Relaxed structures: Ba2IrNiO6

In Ba2IrNiO6, every Ni atom was replaced by Pd or Pt. Each began in the structure of Ba2IrNiO6, and the atoms and the lattice relaxed within its symmetry.

Ba2IrPdO6 (Fm-3m), spin-polarized, not the ground state, unstable to distortion according to a learned potential, relaxed in r2SCAN:
{"group": "Fm-3m", "cell": {"a": 8.226}, "sites": [["Ba", "8c", 0.25, 0.25, 0.25], ["Ir", "4b", 0, 0, 0.5], ["O", "24e", 0, 0, 0.2644], ["Pd", "4a", 0, 0, 0]]}

Ba2IrPdO6 (Fm-3m), spin-polarized, not the ground state, unstable to distortion according to a learned potential, relaxed in PBEsol (doubtful):
{"group": "Fm-3m", "cell": {"a": 8.127}, "sites": [["Ba", "8c", 0.25, 0.25, 0.25], ["Ir", "4b", 0, 0, 0.5], ["O", "24e", 0, 0, 0.2597], ["Pd", "4a", 0, 0, 0]]}

Ba2IrPtO6 (Fm-3m), spin-polarized, not the ground state, unstable to distortion according to a learned potential, relaxed in r2SCAN (doubtful):
{"group": "Fm-3m", "cell": {"a": 8.169}, "sites": [["Ba", "8c", 0.25, 0.25, 0.25], ["Ir", "4b", 0, 0, 0.5], ["O", "24e", 0, 0, 0.2565], ["Pt", "4a", 0, 0, 0]]}

Ba2IrPtO6 (Fm-3m), spin-polarized, not the ground state, unstable to distortion according to a learned potential, relaxed in PBEsol:
{"group": "Fm-3m", "cell": {"a": 8.095}, "sites": [["Ba", "8c", 0.25, 0.25, 0.25], ["Ir", "4b", 0, 0, 0.5], ["O", "24e", 0, 0, 0.2544], ["Pt", "4a", 0, 0, 0]]}

Ba2IrPdO6 (Fm-3m), held on the lattice of Ba2IrNiO6, spin-polarized, relaxed in r2SCAN (doubtful):
{"group": "Fm-3m", "cell": {"a": 8.035}, "sites": [["Ba", "8c", 0.25, 0.25, 0.25], ["Ir", "4b", 0, 0, 0.5], ["O", "24e", 0, 0, 0.2602], ["Pd", "4a", 0, 0, 0]]}

Ba2IrPdO6 (Fm-3m), held on the lattice of Ba2IrNiO6, spin-polarized, relaxed in PBEsol (doubtful):
{"group": "Fm-3m", "cell": {"a": 7.961}, "sites": [["Ba", "8c", 0.25, 0.25, 0.25], ["Ir", "4b", 0, 0, 0.5], ["O", "24e", 0, 0, 0.257], ["Pd", "4a", 0, 0, 0]]}
